Relaxed structures: AlSb

In AlSb, a fraction x of the Al atoms was replaced by Ga. Every composition used one cell of 8 atoms with 4 of these sites, and the atoms and the lattice relaxed.

Al3GaSb4 (P-43m), relaxed in PBE (VASP):
{"group": "P-43m", "cell": {"a": 6.228}, "sites": [["Al", "3c", 0, 0.5, 0.5], ["Ga", "1a", 0, 0, 0], ["Sb", "4e", 0.25, 0.25, 0.75]]}

AlGa3Sb4 (P-43m), relaxed in PBE (VASP):
{"group": "P-43m", "cell": {"a": 6.218}, "sites": [["Al", "1b", 0.5, 0.5, 0.5], ["Ga", "3d", 0, 0, 0.5], ["Sb", "4e", 0.2498, 0.2498, 0.2498]]}
